Relaxed structures from a DFT study of interstitial Mn in MgO (Fm-3m)

They can include metastable forms and reference structures, such as a clean host or a free molecule. Learned potentials proposed many of the starting structures, and made any amorphous part.

A periodic cell (Mg39MnO39, charge +4, atomic moments summing to 2.8 μB), relaxed in r2SCAN:
79
Lattice="-6.306 4.204 6.306 -6.306 -6.306 4.204 6.306 4.204 6.306" pbc="T T T"
O -2.111 -2.142 2.077
Mg -2.131 0.024 2.054
O -0.009 -0.012 2.105
Mg -4.591 -4.501 3.909
Mg -1.75 -1.849 3.923
O -2.115 0.002 4.204
Mg -4.218 0.061 4.204
Mg 0.066 0.058 4.197
O -4.192 2.09 4.223
Mg -2.116 2.096 4.208
O -0.002 2.113 4.189
O -4.279 -2.256 4.315
Mg 2.083 2.097 4.288
Mn -3.167 -3.19 5.298
O -4.316 -4.116 6.225
O -2.028 -2.227 6.202
Mg -6.447 -4.219 6.31
O -6.444 -2.105 6.318
Mg -6.411 0.043 6.288
O -4.226 -0.001 6.293
O -0.031 -0.041 6.27
Mg -2.116 0.061 6.285
O -6.317 2.08 6.308
Mg -4.201 2.078 6.311
O -2.1 2.079 6.308
Mg -0.013 2.076 6.306
O 2.076 2.079 6.304
Mg -2.118 4.094 6.331
Mg 6.213 4.122 6.324
O -4.221 4.163 6.322
O -0.034 4.199 6.346
Mg 2.087 4.176 6.324
O 4.169 4.166 6.315
Mg -4.615 -1.832 6.604
Mg -8.422 -0.026 8.318
Mg -0.102 -0.035 8.319
Mg -6.241 2.062 8.347
Mg 2.089 2.052 8.319
O -4.223 -2.125 8.441
O -2.142 -0.063 8.353
O -6.33 -0.029 8.423
O 0.005 2.038 8.428
O -4.199 2.065 8.397
Mg -2.117 2.059 8.408
Mg -4.223 4.092 8.412
O -2.112 4.146 8.411
Mg 0.084 4.083 8.416
O 2.118 4.118 8.45
O -8.447 -2.084 8.468
Mg -6.411 -2.12 8.501
Mg -2.113 -2.124 8.491
Mg -4.201 0.024 8.464
Mg -6.198 -0.026 10.523
O -4.191 -0.038 10.519
Mg -2.154 -0.028 10.504
O -0.126 -0.043 10.498
O -6.207 2.087 10.49
Mg -4.177 2.084 10.509
O -2.142 2.067 10.496
Mg -0.137 2.065 10.51
O -4.198 4.234 10.471
O -0.006 4.165 10.507
O -2.107 6.294 10.533
O -8.353 0.087 10.631
Mg -2.138 4.12 10.561
Mg 0.079 6.3 10.58
O -6.195 -0.037 12.634
Mg -4.176 -0.032 12.618
O -2.145 -0.021 12.626
Mg -6.197 2.082 12.6
O -4.193 2.089 12.604
Mg -2.159 2.079 12.617
Mg -4.221 4.182 12.592
O -2.141 4.193 12.599
Mg -2.129 6.281 12.611
Mg -8.02 -0.33 12.904
Mg -4.198 2.029 14.66
O -6.324 2.078 14.7
O -4.222 4.176 14.678

A periodic cell (Mg39MnO39, charge +3, atomic moments summing to 3.8 μB), relaxed in r2SCAN:
79
Lattice="-6.306 4.204 6.306 -6.306 -6.306 4.204 6.306 4.204 6.306" pbc="T T T"
Mg -0.296 -0.225 0.257
O -2.101 -2.123 2.071
Mg -2.151 0.002 2.131
O -0.017 -0.012 2.137
O -4.114 2.222 4.109
O -4.17 -2.114 4.15
Mg -2.042 -2.078 4.173
Mg -4.202 -0.043 4.172
O -2.112 0 4.176
Mg 0.027 -0.017 4.186
Mg -1.978 2.028 4.189
O 0.039 2.093 4.181
Mg 2.122 2.094 4.192
Mg -3.949 -4.019 4.464
O -6.247 -2.119 6.246
O -4.206 0.03 6.241
Mg -2.16 -0.004 6.23
Mg 0.024 2.139 6.243
Mg -6.273 -4.213 6.313
Mg -4.189 -2.061 6.332
O -2.114 -2.104 6.27
Mg -6.277 0.002 6.265
O -0.005 -0.006 6.251
O -6.295 2.087 6.281
Mg -4.182 2.117 6.316
O -2.088 2.102 6.274
O 2.105 2.068 6.302
Mg -2.041 4.199 6.334
O 4.135 4.191 6.311
O -4.173 -4.199 6.35
O -4.145 4.214 6.365
Mg -0.287 0.192 8.16
O -8.288 -2.145 8.406
Mg -6.222 -2.108 8.384
O -4.189 -2.1 8.391
Mg -2.151 -2.114 8.383
Mg -8.308 0.016 8.377
O -6.279 -0.016 8.373
Mg -4.21 0.008 8.377
O -2.172 0.017 8.361
Mg -6.286 2.05 8.435
O -4.211 2.114 8.377
O 0.028 2.099 8.363
Mg 2.123 2.144 8.362
Mg -2.145 2.154 8.376
Mg -4.187 4.204 8.436
O -2.076 4.214 8.397
Mg 0.015 4.209 8.389
O 2.106 4.205 8.4
O 0.045 -0.041 10.441
Mg -4.195 2.089 10.428
O -2.061 2.085 10.444
Mg 0.045 2.109 10.446
O -6.281 -2.101 10.491
Mg -4.212 -2.111 10.477
O -8.345 -0.001 10.497
Mg -6.278 -0.01 10.492
O -4.198 0 10.465
Mg -2.133 -0.006 10.467
O -6.289 2.094 10.492
O -4.18 4.179 10.488
Mg -2.072 4.202 10.473
O 0.044 4.218 10.479
O -2.093 6.298 10.517
Mg -0.023 6.311 10.485
Mg -1.935 2.091 12.438
Mg -4.206 -0.072 12.483
O -4.215 2.061 12.508
Mg -4.194 4.214 12.512
O -6.274 0.007 12.608
O -2.08 0.019 12.578
Mg -6.35 2.09 12.561
O -2.079 4.148 12.577
Mg -2.146 6.233 12.582
Mg -8.338 -0.006 12.663
Mn -3.799 1.936 14.316
O -4.069 3.965 14.579
O -6.4 2.11 14.671
Mg -5.218 3.035 15.713

A periodic cell (Mg39MnO39, charge +4, atomic moments summing to 2.9 μB), relaxed in r2SCAN:
79
Lattice="-6.306 4.204 6.306 -6.306 -6.306 4.204 6.306 4.204 6.306" pbc="T T T"
O -2.086 -2.117 2.072
Mg -2.142 0.002 2.118
O 0.023 -0.025 2.112
O -4.142 2.21 4.142
O -4.164 -2.099 4.16
Mg -2.003 -2.057 4.165
Mg -4.202 -0.07 4.167
O -2.103 -0.005 4.164
Mg 0.039 -0.008 4.172
Mg -2.002 2.022 4.163
O 0.025 2.114 4.161
Mg 2.129 2.094 4.184
Mg -3.851 -3.951 4.465
O -4.193 0.008 6.242
Mg -2.152 -0.014 6.206
O 0.016 -0.017 6.213
Mg 0.029 2.162 6.205
Mg -6.292 -4.201 6.301
O -4.163 -4.22 6.322
O -6.278 -2.106 6.284
Mg -4.195 -2.06 6.332
O -2.081 -2.116 6.284
Mg -6.288 -0.022 6.272
O -6.287 2.032 6.278
Mg -4.178 2.055 6.314
O -2.084 2.1 6.257
O 2.103 2.072 6.295
Mg -2.03 4.192 6.318
O 4.174 4.178 6.278
Mg -6.576 3.887 6.554
Mg -0.28 0.273 8.06
O -8.499 -2.154 8.337
O -2.137 -0.011 8.347
Mg -6.21 -2.103 8.366
O -4.182 -2.107 8.383
Mg -2.154 -2.118 8.382
Mg -8.336 0.023 8.365
O -6.291 -0.038 8.375
Mg -4.199 -0.007 8.375
Mg -6.275 2.02 8.436
O -4.199 2.119 8.352
O 0.019 2.132 8.355
Mg -2.14 2.159 8.376
Mg 2.122 2.155 8.365
O -2.101 4.216 8.371
Mg 0.019 4.205 8.374
O 2.109 4.205 8.39
Mg -4.184 4.204 8.453
Mg 0.975 -0.952 9.523
O -10.451 -2.128 10.329
Mg -4.176 2.091 10.411
O -6.292 -2.102 10.452
Mg -4.198 -2.116 10.47
O -8.31 -0.007 10.479
Mg -6.263 -0.02 10.485
O -4.188 0.009 10.474
Mg -2.123 -0.001 10.478
O -0.067 0.06 10.546
O -6.247 2.09 10.497
O -2.101 2.1 10.462
Mg 0.013 2.123 10.474
O -4.177 4.176 10.503
Mg -2.08 4.191 10.486
O 0.034 4.202 10.472
Mg -0.013 6.249 10.487
O -2.066 6.308 10.507
Mg -4.184 -0.079 12.504
Mg -6.324 2.076 12.543
Mg -2.002 2.083 12.494
Mg -4.18 4.22 12.538
O -6.254 -0.001 12.607
O -2.1 -0.006 12.592
O -2.097 4.159 12.592
Mg -2.15 6.223 12.579
Mg -8.312 -0.014 12.662
O -4.144 2.049 12.7
Mn -4.012 1.93 14.521
O -4.143 4.041 14.646
O -6.143 2.067 14.659

A periodic cell (Mg80MnO80, charge +3, atomic moments summing to 3.8 μB), relaxed in r2SCAN:
161
Lattice="-4.204 8.408 8.408 -8.408 8.408 -4.204 -4.204 -8.408 8.408" pbc="T T T"
Mg -8.468 6.297 -2.152
O -6.33 6.267 -2.18
O -8.42 8.409 -2.144
Mn -5.947 6.138 -0.352
Mg -8.719 8.614 -0.242
O -6.238 4.323 -0.069
O -4.214 2.105 -0.002
Mg -2.089 2.09 -0.001
Mg -4.097 4.126 0.007
Mg -8.458 4.202 -0.016
O -8.507 6.314 -0.028
Mg -7.351 7.261 1.039
Mg -2.19 -0.002 2.033
O -4.233 0.008 2.088
O -10.51 2.093 2.098
Mg -8.406 2.093 2.097
O -6.312 2.136 2.077
Mg -4.22 2.103 2.103
O -2.105 2.097 2.105
Mg -10.585 4.138 2.098
O -8.412 4.185 2.102
O -4.212 4.216 2.094
O -10.589 6.293 2.123
Mg -10.573 8.412 2.106
O -8.392 8.38 2.076
O -10.503 10.492 2.082
Mg -8.413 10.529 2.096
Mg -10.512 12.608 2.089
Mg -6.297 4.203 2.152
O -6.271 6.316 2.186
Mg -8.717 6.068 2.402
O -2.115 -4.203 4.208
Mg -6.286 -2.102 4.166
O -4.222 -2.106 4.196
Mg -2.182 -2.112 4.191
O -10.504 -0.014 4.198
Mg -8.397 0.001 4.178
O -6.315 0.002 4.194
Mg -4.247 0.006 4.194
O -2.193 0.014 4.186
O -12.604 2.099 4.2
Mg -10.509 2.096 4.193
O -8.413 2.088 4.211
Mg -6.312 2.099 4.209
O -4.232 2.115 4.199
Mg -2.181 2.158 4.201
Mg -12.61 4.199 4.205
O -10.505 4.202 4.203
O -6.322 4.209 4.216
Mg -4.214 4.209 4.22
O -2.108 4.206 4.199
O -12.617 6.304 4.219
O -4.202 6.313 4.221
O -10.504 8.399 4.195
O -12.605 10.509 4.202
Mg -10.514 10.492 4.18
O -8.401 10.495 4.191
O -10.503 12.6 4.174
Mg -8.409 4.139 4.282
Mg -10.589 6.308 4.288
O -8.435 6.292 4.278
Mg -6.303 6.296 4.281
Mg -8.42 8.41 4.259
O -6.298 8.419 4.284
Mg -8.277 -2.108 6.169
Mg -10.502 0.024 6.228
Mg -10.515 12.533 6.194
O -8.41 -4.182 6.304
Mg -6.288 -4.209 6.306
O -4.218 -4.216 6.306
O -6.287 -2.107 6.303
Mg -4.229 -2.105 6.305
O -8.404 -0.042 6.304
Mg -6.289 0.007 6.297
O -4.218 0.002 6.307
Mg -12.612 2.149 6.253
O -10.51 2.076 6.323
Mg -8.399 2.088 6.314
O -6.316 2.095 6.314
Mg -4.22 2.104 6.306
O -12.608 4.204 6.307
Mg -10.512 4.207 6.317
O -8.416 4.186 6.329
Mg -6.308 4.194 6.324
O -4.207 4.198 6.305
Mg -12.617 6.309 6.332
O -10.523 6.303 6.326
Mg -8.421 6.3 6.343
O -6.311 6.299 6.324
Mg -4.204 6.297 6.315
O -12.606 8.414 6.31
Mg -10.518 8.404 6.315
O -8.418 8.409 6.317
Mg -6.31 8.405 6.339
Mg -12.612 10.507 6.3
O -10.502 10.511 6.306
Mg -8.404 10.5 6.306
O -12.599 12.624 6.31
O -10.402 -0.234 8.307
O -6.285 -4.21 8.412
O -8.322 -2.141 8.436
Mg -6.239 -2.107 8.423
Mg -8.324 0.026 8.405
O -6.297 -0.008 8.41
Mg -4.208 0.008 8.414
O -12.602 2.103 8.39
O -8.424 2.076 8.416
Mg -6.289 2.107 8.408
Mg -10.497 2.169 8.397
Mg -12.614 4.22 8.406
O -10.511 4.203 8.41
Mg -8.405 4.209 8.412
O -6.308 4.197 8.414
Mg -4.212 4.196 8.39
Mg -14.699 6.305 8.421
O -12.614 6.304 8.411
Mg -10.516 6.306 8.413
O -8.416 6.302 8.412
Mg -6.321 6.297 8.399
O -4.204 6.299 8.403
O -14.694 8.415 8.415
Mg -12.604 8.406 8.41
O -10.515 8.406 8.405
Mg -8.427 8.4 8.399
O -6.317 8.408 8.402
Mg -4.209 8.402 8.386
Mg -14.707 10.508 8.407
O -12.586 10.543 8.403
Mg -10.506 10.458 8.4
Mg -6.295 -4.202 10.519
O -6.299 -2.103 10.52
O -8.359 0.003 10.525
Mg -6.274 0.003 10.523
O -10.498 2.103 10.497
Mg -8.35 2.15 10.512
O -6.292 2.108 10.512
O -12.609 4.192 10.496
Mg -10.509 4.218 10.505
O -8.409 4.204 10.509
Mg -6.312 4.206 10.5
O -14.71 6.302 10.498
Mg -12.604 6.306 10.492
O -10.513 6.304 10.502
Mg -8.427 6.304 10.496
O -6.324 6.312 10.504
Mg -14.697 8.406 10.512
O -12.608 8.415 10.503
Mg -10.519 8.407 10.499
Mg -8.357 -2.11 10.572
Mg -10.262 0.205 10.809
Mg -14.717 6.295 12.536
O -8.416 2.092 12.61
Mg -12.606 4.195 12.58
O -10.515 4.205 12.609
Mg -8.42 4.201 12.608
O -12.608 6.298 12.581
Mg -8.336 -0.002 12.692
Mg -10.512 2.154 12.68
O -8.4 -0.003 14.731
O -10.516 2.109 14.732
Mg -8.412 2.092 14.722

A periodic cell (Mg80MnO80, charge +1, atomic moments summing to 3.7 μB), relaxed in r2SCAN:
161
Lattice="-4.204 8.408 8.408 -8.408 8.408 -4.204 -4.204 -8.408 8.408" pbc="T T T"
Mg -8.414 6.311 -2.106
O -6.307 6.302 -2.132
O -8.406 8.405 -2.111
O -4.2 2.117 -0.002
Mg -2.1 2.112 -0.002
O -10.505 4.209 0.001
Mg -8.406 4.214 -0.007
O -6.301 4.214 -0.011
Mg -4.203 4.212 -0.009
Mg -10.498 6.3 0.001
O -8.403 6.302 -0.009
Mg -6.306 6.304 -0.012
O -10.504 8.39 -0.005
Mg -8.402 8.388 -0.008
Mg -10.498 10.47 -0.011
O -10.514 12.608 0.04
O -4.157 0.04 2.104
Mg -2.085 0.006 2.097
Mg -6.164 0.146 2.095
O -10.516 2.137 2.103
Mg -4.168 2.142 2.101
O -2.09 2.117 2.11
Mg -8.401 2.169 2.1
O -6.271 2.154 2.102
Mg -10.512 4.213 2.105
O -8.406 4.219 2.099
Mg -6.301 4.224 2.095
O -4.192 4.219 2.108
O -10.508 6.294 2.109
Mg -8.403 6.3 2.1
O -6.307 6.304 2.094
Mg -10.515 8.345 2.107
O -8.402 8.376 2.101
Mg -6.292 8.39 2.101
O -10.551 10.346 2.112
Mg -8.377 10.416 2.103
Mg -10.956 12.162 2.243
O -4.176 -2.103 4.218
O -10.51 0.032 4.209
O -6.302 0.007 4.187
Mg -4.184 -0.011 4.204
Mg -10.518 2.126 4.209
O -8.411 2.134 4.216
Mg -6.317 2.124 4.204
O -4.204 2.101 4.223
O -10.511 4.212 4.21
Mg -8.412 4.217 4.204
O -6.322 4.211 4.199
Mg -4.243 4.215 4.194
O -12.615 6.298 4.217
Mg -10.51 6.298 4.216
O -8.412 6.304 4.208
Mg -6.323 6.311 4.199
O -4.236 6.314 4.192
O -10.517 8.377 4.224
Mg -8.405 8.389 4.212
O -6.315 8.405 4.205
O -8.416 10.482 4.21
O -10.553 12.569 4.185
Mg -6.227 -2.113 4.256
Mg -8.423 0.084 4.255
Mg -10.506 10.427 4.258
Mg -6.307 -4.207 6.31
O -4.205 -4.198 6.313
Mg -8.415 -2.105 6.299
O -6.309 -2.11 6.311
Mg -4.198 -2.118 6.323
Mg -10.517 0.002 6.306
O -8.416 -0.002 6.308
Mg -6.336 -0.031 6.313
O -4.235 -0.047 6.309
Mg -4.342 1.962 6.304
Mg -12.606 2.086 6.292
O -10.51 2.106 6.312
Mg -8.422 2.108 6.319
O -6.35 2.07 6.306
O -12.603 4.203 6.311
Mg -10.49 4.205 6.298
O -8.413 4.208 6.309
Mg -6.362 4.2 6.307
O -4.363 4.163 6.316
Mg -12.607 6.308 6.314
O -10.509 6.305 6.322
Mg -8.407 6.314 6.309
O -6.331 6.317 6.307
Mg -4.293 6.341 6.305
O -12.611 8.408 6.316
Mg -10.507 8.398 6.324
O -8.414 8.412 6.312
Mg -6.321 8.431 6.306
Mg -12.617 10.513 6.307
O -10.514 10.504 6.31
Mg -8.406 10.511 6.307
O -12.62 12.612 6.305
Mg -10.517 12.611 6.297
Mg -12.521 4.115 8.33
Mg -4.216 -8.392 8.398
O -4.207 -6.291 8.412
O -6.308 -4.199 8.412
Mg -4.206 -4.2 8.412
O -8.409 -2.104 8.399
Mg -6.309 -2.107 8.411
O -10.507 -0.016 8.4
Mg -8.411 -0.007 8.409
O -6.309 -0.008 8.41
Mg -4.212 -0.025 8.422
O -12.604 2.067 8.396
Mg -10.488 2.075 8.415
O -8.406 2.094 8.41
Mg -6.327 2.093 8.416
O -4.215 2.088 8.393
O -10.477 4.2 8.4
Mg -8.399 4.203 8.411
O -6.33 4.2 8.419
O -12.604 6.316 8.445
Mg -10.467 6.306 8.401
O -8.392 6.316 8.406
Mg -6.317 6.317 8.41
O -4.231 6.305 8.41
O -10.5 8.422 8.429
Mg -8.388 8.422 8.401
O -6.308 8.421 8.409
Mg -12.613 8.455 8.398
O -12.606 10.535 8.4
Mg -10.504 10.537 8.399
Mg -4.284 4.211 8.458
Mn -13.661 5.262 10.248
Mg -6.299 -4.197 10.512
Mg -8.424 -2.098 10.493
O -6.306 -2.096 10.512
O -8.396 -0.013 10.511
Mg -6.308 0.018 10.498
O -10.465 2.051 10.509
Mg -8.397 2.085 10.513
O -6.302 2.104 10.506
O -12.385 3.971 10.511
Mg -10.423 4.173 10.514
O -8.386 4.199 10.514
Mg -6.313 4.203 10.52
Mg -8.349 6.317 10.512
O -6.298 6.308 10.51
O -10.348 6.35 10.519
O -14.945 6.544 10.51
Mg -14.746 8.506 10.51
O -12.57 8.577 10.518
Mg -12.16 6.764 10.658
Mg -6.395 -2.008 12.532
Mg -8.431 0.026 12.618
O -6.307 0.038 12.6
Mg -10.505 2.095 12.607
O -8.404 2.113 12.612
Mg -6.307 2.124 12.607
Mg -12.584 4.172 12.603
O -10.487 4.208 12.619
Mg -8.391 4.201 12.62
Mg -14.748 6.34 12.601
O -12.572 6.35 12.594
O -8.456 0.055 14.713
O -10.525 2.12 14.712
Mg -8.427 2.124 14.715
O -12.621 4.209 14.688

A periodic cell (Mg80MnO80, atomic moments summing to 2.9 μB), relaxed in r2SCAN:
161
Lattice="-4.204 8.408 8.408 -8.408 8.408 -4.204 -4.204 -8.408 8.408" pbc="T T T"
Mg -8.399 6.307 -2.116
O -6.304 6.303 -2.117
O -8.399 8.398 -2.117
O -4.198 2.112 -0.007
Mg -2.096 2.102 -0.007
O -10.507 4.208 0.008
Mg -8.409 4.21 -0.005
O -6.308 4.212 -0.01
Mg -4.206 4.206 -0.008
Mg -10.493 6.303 0.005
O -8.404 6.305 -0.005
Mg -6.309 6.306 -0.009
O -10.504 8.393 -0.004
Mg -8.403 8.394 -0.012
O -4.155 0.035 2.105
Mg -2.081 0.004 2.091
Mg -6.172 0.132 2.091
O -10.509 2.129 2.106
O -6.272 2.148 2.101
Mg -4.169 2.136 2.094
O -2.093 2.094 2.085
Mg -8.395 2.157 2.104
Mg -10.507 4.209 2.107
O -8.403 4.216 2.101
Mg -6.299 4.219 2.092
O -4.208 4.212 2.084
O -10.499 6.298 2.116
Mg -8.4 6.303 2.101
O -6.311 6.307 2.09
Mg -10.509 8.362 2.11
O -8.402 8.381 2.1
O -10.559 10.37 2.115
Mg -8.386 10.427 2.092
Mg -10.893 12.227 2.25
O -4.163 -2.098 4.235
O -10.496 0.022 4.207
O -6.276 0.029 4.205
Mg -4.18 0.001 4.211
O -12.607 2.107 4.201
Mg -10.514 2.12 4.21
O -8.403 2.141 4.23
Mg -6.303 2.125 4.208
O -4.214 2.091 4.213
Mg -2.098 2.074 4.182
O -2.166 4.138 4.158
Mg -12.611 4.201 4.21
O -10.504 4.208 4.207
Mg -8.406 4.216 4.209
O -6.317 4.208 4.198
Mg -4.229 4.206 4.183
O -12.597 6.3 4.226
Mg -10.497 6.301 4.222
O -8.403 6.305 4.205
Mg -6.317 6.31 4.194
O -4.248 6.31 4.173
Mg -12.615 8.393 4.226
O -10.509 8.384 4.222
Mg -8.402 8.4 4.212
O -6.314 8.408 4.204
O -8.417 10.496 4.202
Mg -6.188 -2.103 4.33
Mg -8.41 0.118 4.328
Mg -10.513 10.44 4.265
O -10.608 12.514 4.259
O -8.246 -1.94 4.399
Mg -6.315 -4.206 6.314
O -4.198 -4.203 6.318
Mg -4.178 -2.114 6.347
Mg -10.512 -0.005 6.309
Mg -6.321 -0.016 6.337
O -4.219 -0.035 6.321
Mg -4.314 1.991 6.308
Mg -12.607 2.082 6.288
O -10.51 2.107 6.31
Mg -8.42 2.125 6.344
O -6.34 2.084 6.317
O -12.6 4.189 6.29
Mg -10.49 4.211 6.301
O -8.403 4.211 6.312
Mg -6.348 4.202 6.31
O -4.341 4.155 6.317
Mg -12.598 6.309 6.302
O -10.488 6.308 6.307
Mg -8.406 6.314 6.313
O -6.327 6.314 6.303
Mg -4.284 6.331 6.293
O -12.607 8.419 6.305
Mg -10.507 8.398 6.328
O -8.406 8.413 6.309
Mg -6.314 8.432 6.302
Mg -12.616 10.506 6.316
O -10.512 10.493 6.326
Mg -8.408 10.523 6.297
O -12.633 12.611 6.323
Mg -10.518 12.61 6.304
Mg -8.4 -2.092 6.356
O -6.261 -2.105 6.367
O -8.409 0.043 6.365
Mg -12.56 4.137 8.321
O -12.586 6.33 8.324
O -6.307 -4.208 8.412
O -8.409 -2.099 8.412
Mg -6.297 -2.107 8.426
O -10.51 -0.011 8.408
Mg -8.411 0.01 8.427
O -6.307 -0.002 8.423
O -12.607 2.056 8.376
Mg -10.5 2.09 8.419
O -8.405 2.113 8.426
Mg -6.322 2.098 8.426
O -4.229 2.079 8.404
O -10.475 4.206 8.389
Mg -8.406 4.216 8.419
O -6.329 4.204 8.423
Mg -10.509 6.311 8.418
O -8.394 6.319 8.41
Mg -6.309 6.315 8.408
O -4.217 6.299 8.402
Mg -12.605 8.406 8.414
O -10.488 8.425 8.428
Mg -8.388 8.419 8.399
O -6.304 8.411 8.402
Mg -14.708 10.521 8.406
O -12.605 10.525 8.408
Mg -10.504 10.527 8.399
Mg -4.273 4.201 8.465
Mn -13.591 5.328 10.224
O -12.39 3.955 10.425
O -14.96 6.532 10.422
Mg -6.307 -4.212 10.504
Mg -8.422 -2.101 10.496
O -6.314 -2.099 10.494
Mg -10.494 -0.009 10.513
O -8.397 -0.008 10.514
Mg -6.3 0.016 10.507
O -10.464 2.055 10.513
Mg -8.402 2.093 10.52
O -6.307 2.111 10.513
Mg -10.443 4.195 10.508
O -8.389 4.208 10.524
Mg -6.312 4.205 10.525
Mg -8.355 6.323 10.516
O -6.297 6.31 10.512
O -10.352 6.366 10.545
Mg -14.723 8.48 10.502
O -12.551 8.567 10.542
Mg -12.155 6.764 10.913
Mg -6.372 -2.051 12.524
Mg -8.419 0.017 12.618
O -6.302 0.039 12.59
Mg -10.515 2.108 12.605
O -8.404 2.115 12.615
Mg -12.627 4.236 12.556
O -10.491 4.221 12.62
Mg -8.393 4.2 12.626
Mg -14.681 6.293 12.552
O -8.454 0.052 14.712
O -10.522 2.121 14.71
Mg -8.422 2.114 14.713
O -12.619 4.211 14.703
Mg -8.404 -0.001 16.801

A periodic cell (Mg80MnO80, charge +2, atomic moments summing to 2.9 μB), relaxed in r2SCAN:
161
Lattice="-4.204 8.408 8.408 -8.408 8.408 -4.204 -4.204 -8.408 8.408" pbc="T T T"
Mg -8.416 6.308 -2.111
O -6.301 6.293 -2.14
O -8.404 8.402 -2.113
O -4.211 2.113 -0.007
Mg -2.105 2.111 -0.002
Mg -8.405 4.216 -0.007
O -6.297 4.217 -0.007
Mg -4.198 4.21 0.001
Mg -10.497 6.291 -0.005
O -8.398 6.293 -0.016
Mg -6.303 6.308 -0.002
Mg -8.398 8.374 -0.009
O -10.527 12.593 0.1
Mg -10.99 12.121 2.008
O -4.155 0.038 2.101
Mg -2.084 -0.006 2.089
Mg -6.154 0.158 2.1
O -10.518 2.142 2.102
Mg -4.169 2.14 2.1
O -2.091 2.115 2.112
Mg -8.404 2.181 2.105
O -6.271 2.158 2.101
Mg -10.515 4.212 2.103
O -8.41 4.222 2.099
Mg -6.311 4.225 2.095
O -4.189 4.218 2.112
O -10.511 6.286 2.105
Mg -8.406 6.296 2.101
O -6.305 6.301 2.1
Mg -10.517 8.327 2.099
O -8.403 8.366 2.102
Mg -6.291 8.385 2.104
O -10.544 10.322 2.095
Mg -8.374 10.397 2.103
O -10.41 12.713 3.873
Mg -6.223 -2.117 4.238
O -4.174 -2.109 4.212
O -10.514 0.04 4.208
O -6.309 0.001 4.179
Mg -4.186 -0.022 4.202
O -2.095 -0.036 4.19
Mg -8.425 0.089 4.241
Mg -2.087 2.011 4.167
Mg -10.523 2.133 4.213
O -8.417 2.136 4.218
Mg -6.327 2.122 4.205
O -4.203 2.101 4.229
O -10.523 4.215 4.22
Mg -8.424 4.217 4.209
O -6.338 4.21 4.196
Mg -4.29 4.218 4.171
Mg -10.516 6.292 4.211
O -8.427 6.301 4.217
Mg -6.334 6.312 4.202
O -4.236 6.307 4.201
O -10.524 8.369 4.223
Mg -8.408 8.38 4.214
O -6.313 8.4 4.207
Mg -10.495 10.422 4.197
O -12.597 10.512 4.178
O -8.419 10.478 4.206
Mg -6.299 -4.21 6.312
O -4.208 -4.201 6.308
Mg -8.415 -2.105 6.296
O -6.323 -2.117 6.296
Mg -4.201 -2.125 6.314
O -4.242 -0.057 6.307
Mg -10.519 0.012 6.312
O -8.422 -0.015 6.296
Mg -6.344 -0.039 6.308
Mg -4.359 1.941 6.309
Mg -12.606 2.088 6.3
O -10.517 2.106 6.318
Mg -8.429 2.106 6.319
O -6.358 2.063 6.307
O -12.62 4.216 6.344
Mg -10.505 4.2 6.314
O -8.426 4.209 6.315
Mg -6.378 4.199 6.303
O -4.38 4.169 6.297
Mg -12.622 6.291 6.271
Mg -8.413 6.31 6.314
O -6.337 6.317 6.306
Mg -4.304 6.344 6.304
O -12.608 8.38 6.341
Mg -10.517 8.392 6.321
O -8.43 8.408 6.315
Mg -6.327 8.427 6.306
Mg -12.608 10.524 6.29
O -10.516 10.537 6.27
Mg -8.412 10.498 6.305
O -12.576 12.616 6.256
Mg -10.502 12.625 6.342
O -8.428 12.617 6.272
O -10.548 6.301 6.356
Mg -4.226 -8.382 8.398
O -4.213 -6.289 8.416
O -6.312 -4.199 8.413
Mg -4.21 -4.208 8.41
O -8.405 -2.108 8.403
Mg -6.314 -2.11 8.407
O -4.215 -2.117 8.416
O -10.504 -0.019 8.4
Mg -8.408 -0.01 8.41
O -6.301 -0.013 8.415
Mg -4.21 -0.032 8.417
O -12.61 2.06 8.404
Mg -10.491 2.075 8.418
O -8.408 2.087 8.409
Mg -6.329 2.091 8.416
Mg -12.551 4.111 8.386
O -10.488 4.202 8.413
Mg -8.397 4.194 8.412
O -6.325 4.196 8.409
Mg -4.277 4.222 8.393
Mg -10.44 6.287 8.423
O -8.392 6.313 8.408
Mg -6.321 6.314 8.405
O -4.229 6.307 8.403
O -14.706 8.437 8.406
O -10.528 8.405 8.434
Mg -8.389 8.417 8.4
O -6.309 8.422 8.408
Mg -12.629 8.493 8.415
O -12.601 10.546 8.389
Mg -10.507 10.54 8.399
O -14.698 12.615 8.395
O -12.714 6.203 8.737
Mg -6.302 -4.203 10.52
Mg -8.418 -2.097 10.504
O -6.289 -2.109 10.544
O -8.391 -0.017 10.514
Mg -6.304 0.01 10.511
O -10.469 2.051 10.51
Mg -8.39 2.081 10.51
O -6.287 2.1 10.501
O -12.395 3.973 10.511
Mg -10.412 4.164 10.512
O -8.38 4.191 10.51
Mg -6.303 4.199 10.503
Mn -13.665 5.253 10.511
O -10.338 6.34 10.519
Mg -8.34 6.31 10.513
O -6.291 6.3 10.501
O -14.932 6.534 10.509
Mg -14.751 8.519 10.51
O -12.58 8.594 10.517
Mg -12.136 6.794 10.604
O -12.598 6.323 12.513
Mg -6.391 -2.038 12.588
Mg -8.425 0.02 12.618
Mg -10.496 2.079 12.606
O -8.403 2.107 12.609
Mg -6.309 2.128 12.602
Mg -12.529 4.138 12.636
O -10.481 4.201 12.614
Mg -8.383 4.196 12.613
Mg -14.777 6.397 12.634
O -8.452 0.049 14.714
O -10.53 2.117 14.71
Mg -8.426 2.123 14.713
